Relaxed structures: MgScGa

One point defect at a time was put into MgScGa: Ga-on-Sc antisite; Ga vacancy. The perfect cell has 36 atoms. Its lattice was held, and the atoms relaxed.

MgScGa (P63/mmc), relaxed in PBEsol:
{"group": "P6_3/mmc", "cell": {"a": 4.723, "c": 5.831}, "sites": [["Ga", "2c", "1/3", "2/3", 0.25], ["Mg", "2a", 0, 0, 0], ["Sc", "2d", "1/3", "2/3", 0.75]]}

MgScGa (P63/mmc), relaxed in r2SCAN+D3(BJ)-ATM:
{"group": "P6_3/mmc", "cell": {"a": 4.732, "c": 5.844}, "sites": [["Ga", "2c", "1/3", "2/3", 0.25], ["Mg", "2a", 0, 0, 0], ["Sc", "2d", "1/3", "2/3", 0.75]]}

A neutral Ga-on-Sc antisite in MgScGa (P63/mmc), 36-atom cell, relaxed in r2SCAN:
{"group": "P-62m", "cell": {"a": 8.236, "c": 11.753}, "sites": [["Ga", "1b", 0, 0, 0.5], ["Ga", "2e", 0, 0, 0.2457], ["Ga", "3f", 0, 0.3324, 0], ["Ga", "3g", 0, 0.3247, 0.5], ["Ga", "4h", "1/3", "2/3", 0.248], ["Mg", "6i", 0, 0.6689, 0.1258], ["Mg", "6i", 0, 0.6806, 0.3774], ["Sc", "1a", 0, 0, 0], ["Sc", "2c", "1/3", "2/3", 0], ["Sc", "2d", "1/3", "2/3", 0.5], ["Sc", "6i", 0, 0.339, 0.2483]]}

A neutral Ga-on-Sc antisite in MgScGa (P63/mmc), 36-atom cell, relaxed in PBEsol:
{"group": "P-62m", "cell": {"a": 8.181, "c": 11.663}, "sites": [["Ga", "1b", 0, 0, 0.5], ["Ga", "2e", 0, 0, 0.2464], ["Ga", "3f", 0, 0.3324, 0], ["Ga", "3g", 0, 0.3262, 0.5], ["Ga", "4h", "1/3", "2/3", 0.2481], ["Mg", "6i", 0, 0.6684, 0.1257], ["Mg", "6i", 0, 0.6778, 0.3771], ["Sc", "1a", 0, 0, 0], ["Sc", "2c", "1/3", "2/3", 0], ["Sc", "2d", "1/3", "2/3", 0.5], ["Sc", "6i", 0, 0.3383, 0.2483]]}

A neutral Ga-on-Sc antisite in MgScGa (P63/mmc), 36-atom cell, relaxed in r2SCAN+D3(BJ)-ATM:
{"group": "P-62m", "cell": {"a": 8.196, "c": 11.689}, "sites": [["Ga", "1b", 0, 0, 0.5], ["Ga", "2e", 0, 0, 0.2461], ["Ga", "3f", 0, 0.3324, 0], ["Ga", "3g", 0, 0.3246, 0.5], ["Ga", "4h", "1/3", "2/3", 0.2481], ["Mg", "6i", 0, 0.6688, 0.1258], ["Mg", "6i", 0, 0.6801, 0.3774], ["Sc", "1a", 0, 0, 0], ["Sc", "2c", "1/3", "2/3", 0], ["Sc", "2d", "1/3", "2/3", 0.5], ["Sc", "6i", 0, 0.3389, 0.2484]]}

A neutral Ga vacancy in MgScGa (P63/mmc), 36-atom cell, relaxed in r2SCAN:
{"group": "P-62m", "cell": {"a": 8.236, "c": 11.753}, "sites": [["Ga", "1a", 0, 0, 0], ["Ga", "2c", "1/3", "2/3", 0], ["Ga", "2d", "1/3", "2/3", 0.5], ["Ga", "6i", 0, 0.3309, 0.2514], ["Mg", "6i", 0, 0.6461, 0.3774], ["Mg", "6i", 0, 0.6736, 0.126], ["Sc", "2e", 0, 0, 0.2693], ["Sc", "3f", 0, 0.3351, 0], ["Sc", "3g", 0, 0.3046, 0.5], ["Sc", "4h", "1/3", "2/3", 0.2464]]}

A neutral Ga vacancy in MgScGa (P63/mmc), 36-atom cell, relaxed in PBEsol:
{"group": "P-62m", "cell": {"a": 8.181, "c": 11.663}, "sites": [["Ga", "1a", 0, 0, 0], ["Ga", "2c", "1/3", "2/3", 0], ["Ga", "2d", "1/3", "2/3", 0.5], ["Ga", "6i", 0, 0.3312, 0.2515], ["Mg", "6i", 0, 0.6481, 0.377], ["Mg", "6i", 0, 0.6727, 0.1258], ["Sc", "2e", 0, 0, 0.2675], ["Sc", "3f", 0, 0.3348, 0], ["Sc", "3g", 0, 0.3071, 0.5], ["Sc", "4h", "1/3", "2/3", 0.2468]]}

A neutral Ga vacancy in MgScGa (P63/mmc), 36-atom cell, relaxed in r2SCAN+D3(BJ)-ATM:
{"group": "P-62m", "cell": {"a": 8.196, "c": 11.689}, "sites": [["Ga", "1a", 0, 0, 0], ["Ga", "2c", "1/3", "2/3", 0], ["Ga", "2d", "1/3", "2/3", 0.5], ["Ga", "6i", 0, 0.3309, 0.2513], ["Mg", "6i", 0, 0.6459, 0.3774], ["Mg", "6i", 0, 0.6736, 0.126], ["Sc", "2e", 0, 0, 0.27], ["Sc", "3f", 0, 0.3351, 0], ["Sc", "3g", 0, 0.3039, 0.5], ["Sc", "4h", "1/3", "2/3", 0.2465]]}
